Relaxed structures: NbPtCu4

Biaxial strain was applied to NbPtCu4 in the (110) plane. Positive strain is tensile. The atoms and the rest of the lattice relaxed, so that the only stress is the imposed one.

NbPtCu4 (F-43m), relaxed in LDA (VASP):
{"group": "F-43m", "cell": {"a": 6.681}, "sites": [["Cu", "16e", 0.1248, 0.1248, 0.6248], ["Nb", "4a", 0, 0, 0], ["Pt", "4c", 0.25, 0.25, 0.25]]}

NbPtCu4 (F-43m), relaxed in MS-PBEl (VASP):
{"group": "F-43m", "cell": {"a": 6.73}, "sites": [["Cu", "16e", 0.1248, 0.1248, 0.3752], ["Nb", "4a", 0, 0, 0], ["Pt", "4d", 0.25, 0.25, 0.75]]}

NbPtCu4 (F-43m), relaxed in r2SCAN+SOC (our DFT code):
{"group": "F-43m", "cell": {"a": 6.753}, "sites": [["Cu", "16e", 0.1248, 0.1248, 0.6248], ["Nb", "4a", 0, 0, 0], ["Pt", "4c", 0.25, 0.25, 0.25]]}

NbPtCu4 (F-43m), relaxed in WC (SIESTA):
{"group": "F-43m", "cell": {"a": 6.738}, "sites": [["Cu", "16e", 0.1248, 0.1248, 0.6248], ["Nb", "4a", 0, 0, 0], ["Pt", "4c", 0.25, 0.25, 0.25]]}

NbPtCu4 (F-43m), -1.6% biaxial strain in the (110) plane, relaxed in r2SCAN (our DFT code):
{"group": "Imm2", "cell": {"a": 4.701, "b": 4.847, "c": 6.648}, "sites": [["Cu", "4c", 0.2497, 0, 0.3754], ["Cu", "4d", 0, 0.2497, 0.6248], ["Nb", "2a", 0, 0, 0.9989], ["Pt", "2b", 0, 0.5, 0.2506]]}

NbPtCu4 (F-43m), -1.6% biaxial strain in the (110) plane, relaxed in PBEsol (our DFT code):
{"group": "Imm2", "cell": {"a": 4.679, "b": 4.826, "c": 6.618}, "sites": [["Cu", "4c", 0.2498, 0, 0.6246], ["Cu", "4d", 0, 0.2498, 0.3752], ["Nb", "2a", 0, 0, 0.0011], ["Pt", "2b", 0, 0.5, 0.7494]]}

NbPtCu4 (F-43m), -1.6% biaxial strain in the (110) plane, relaxed in HSE06 (our DFT code):
{"group": "Imm2", "cell": {"a": 4.717, "b": 4.863, "c": 6.671}, "sites": [["Cu", "4c", 0.2496, 0, 0.6246], ["Cu", "4d", 0, 0.2495, 0.3753], ["Nb", "2a", 0, 0, 0.0018], ["Pt", "2b", 0, 0.5, 0.7485]]}

NbPtCu4 (F-43m), -0.8% biaxial strain in the (110) plane, relaxed in r2SCAN (our DFT code):
{"group": "Imm2", "cell": {"a": 4.739, "b": 4.811, "c": 6.702}, "sites": [["Cu", "4c", 0.2497, 0, 0.6247], ["Cu", "4d", 0, 0.2497, 0.3752], ["Nb", "2a", 0, 0, 0.0006], ["Pt", "2b", 0, 0.5, 0.7496]]}

NbPtCu4 (F-43m), -0.8% biaxial strain in the (110) plane, relaxed in PBEsol (our DFT code):
{"group": "Imm2", "cell": {"a": 4.718, "b": 4.79, "c": 6.672}, "sites": [["Cu", "4c", 0.2497, 0, 0.6247], ["Cu", "4d", 0, 0.2497, 0.3752], ["Nb", "2a", 0, 0, 0.0006], ["Pt", "2b", 0, 0.5, 0.7497]]}

NbPtCu4 (F-43m), -0.8% biaxial strain in the (110) plane, relaxed in HSE06 (our DFT code):
{"group": "Imm2", "cell": {"a": 4.755, "b": 4.827, "c": 6.725}, "sites": [["Cu", "4c", 0.2495, 0, 0.6246], ["Cu", "4d", 0, 0.2495, 0.3753], ["Nb", "2a", 0, 0, 0.001], ["Pt", "2b", 0, 0.5, 0.7492]]}

NbPtCu4 (F-43m), +0.8% biaxial strain in the (110) plane, relaxed in r2SCAN (our DFT code):
{"group": "Imm2", "cell": {"a": 4.745, "b": 4.815, "c": 6.81}, "sites": [["Cu", "4c", 0.2496, 0, 0.3752], ["Cu", "4d", 0, 0.2496, 0.625], ["Nb", "2a", 0, 0, 0.9992], ["Pt", "2b", 0, 0.5, 0.2504]]}

NbPtCu4 (F-43m), +0.8% biaxial strain in the (110) plane, relaxed in PBEsol (our DFT code):
{"group": "Imm2", "cell": {"a": 4.723, "b": 4.794, "c": 6.779}, "sites": [["Cu", "4c", 0.2496, 0, 0.6248], ["Cu", "4d", 0, 0.2496, 0.375], ["Nb", "2a", 0, 0, 0.0007], ["Pt", "2b", 0, 0.5, 0.7496]]}

NbPtCu4 (F-43m), +0.8% biaxial strain in the (110) plane, relaxed in HSE06 (our DFT code):
{"group": "Imm2", "cell": {"a": 4.762, "b": 4.832, "c": 6.833}, "sites": [["Cu", "4c", 0.2495, 0, 0.6247], ["Cu", "4d", 0, 0.2494, 0.3752], ["Nb", "2a", 0, 0, 0.0012], ["Pt", "2b", 0, 0.5, 0.749]]}

NbPtCu4 (F-43m), +1.6% biaxial strain in the (110) plane, relaxed in r2SCAN (our DFT code):
{"group": "Imm2", "cell": {"a": 4.713, "b": 4.854, "c": 6.864}, "sites": [["Cu", "4c", 0.2495, 0, 0.6248], ["Cu", "4d", 0, 0.2495, 0.3749], ["Nb", "2a", 0, 0, 0.0017], ["Pt", "2b", 0, 0.5, 0.749]]}

NbPtCu4 (F-43m), +1.6% biaxial strain in the (110) plane, relaxed in PBEsol (our DFT code):
{"group": "Imm2", "cell": {"a": 4.692, "b": 4.832, "c": 6.833}, "sites": [["Cu", "4c", 0.2496, 0, 0.6248], ["Cu", "4d", 0, 0.2495, 0.3749], ["Nb", "2a", 0, 0, 0.0016], ["Pt", "2b", 0, 0.5, 0.749]]}

NbPtCu4 (F-43m), +1.6% biaxial strain in the (110) plane, relaxed in LDA (VASP):
{"group": "Imm2", "cell": {"a": 4.66, "b": 4.8, "c": 6.788}, "sites": [["Cu", "4c", 0.2495, 0, 0.6248], ["Cu", "4d", 0, 0.2494, 0.3749], ["Nb", "2a", 0, 0, 0.0013], ["Pt", "2b", 0, 0.5, 0.7494]]}

NbPtCu4 (F-43m), +1.6% biaxial strain in the (110) plane, relaxed in MS-PBEl (VASP):
{"group": "Imm2", "cell": {"a": 4.696, "b": 4.835, "c": 6.838}, "sites": [["Cu", "4c", 0.2496, 0, 0.6246], ["Cu", "4d", 0, 0.2493, 0.3748], ["Nb", "2a", 0, 0, 0.0019], ["Pt", "2b", 0, 0.5, 0.7492]]}

NbPtCu4 (F-43m), +1.6% biaxial strain in the (110) plane, relaxed in r2SCAN+SOC (our DFT code):
{"group": "Imm2", "cell": {"a": 4.712, "b": 4.852, "c": 6.861}, "sites": [["Cu", "4c", 0.2495, 0, 0.3752], ["Cu", "4d", 0, 0.2495, 0.6251], ["Nb", "2a", 0, 0, 0.9983], ["Pt", "2b", 0, 0.5, 0.251]]}

NbPtCu4 (F-43m), +1.6% biaxial strain in the (110) plane, relaxed in HSE06 (our DFT code):
{"group": "Imm2", "cell": {"a": 4.73, "b": 4.87, "c": 6.888}, "sites": [["Cu", "4c", 0.2495, 0, 0.6247], ["Cu", "4d", 0, 0.2493, 0.3751], ["Nb", "2a", 0, 0, 0.0027], ["Pt", "2b", 0, 0.5, 0.7477]]}

NbPtCu4 (F-43m), +1.6% biaxial strain in the (110) plane, relaxed in WC (SIESTA):
{"group": "Imm2", "cell": {"a": 4.7, "b": 4.841, "c": 6.846}, "sites": [["Cu", "4c", 0.2496, 0, 0.3752], ["Cu", "4d", 0, 0.2496, 0.6251], ["Nb", "2a", 0, 0, 0.9984], ["Pt", "2b", 0, 0.5, 0.2511]]}

NbPtCu4 (F-43m), +1.6% biaxial strain in the (110) plane, other dimensions held, relaxed in r2SCAN (our DFT code):
{"group": "Imm2", "cell": {"a": 4.777, "b": 4.854, "c": 6.864}, "sites": [["Cu", "4c", 0.2496, 0, 0.6248], ["Cu", "4d", 0, 0.2496, 0.375], ["Nb", "2a", 0, 0, 0.001], ["Pt", "2b", 0, 0.5, 0.7493]]}

NbPtCu4 (F-43m), +1.6% biaxial strain in the (110) plane, other dimensions held, relaxed in PBEsol (our DFT code):
{"group": "Imm2", "cell": {"a": 4.756, "b": 4.832, "c": 6.833}, "sites": [["Cu", "4c", 0.2496, 0, 0.6248], ["Cu", "4d", 0, 0.2496, 0.375], ["Nb", "2a", 0, 0, 0.001], ["Pt", "2b", 0, 0.5, 0.7494]]}

NbPtCu4 (F-43m), +1.6% biaxial strain in the (110) plane, other dimensions held, relaxed in HSE06 (our DFT code):
{"group": "Imm2", "cell": {"a": 4.794, "b": 4.87, "c": 6.888}, "sites": [["Cu", "4c", 0.2495, 0, 0.6247], ["Cu", "4d", 0, 0.2494, 0.3752], ["Nb", "2a", 0, 0, 0.0016], ["Pt", "2b", 0, 0.5, 0.7486]]}
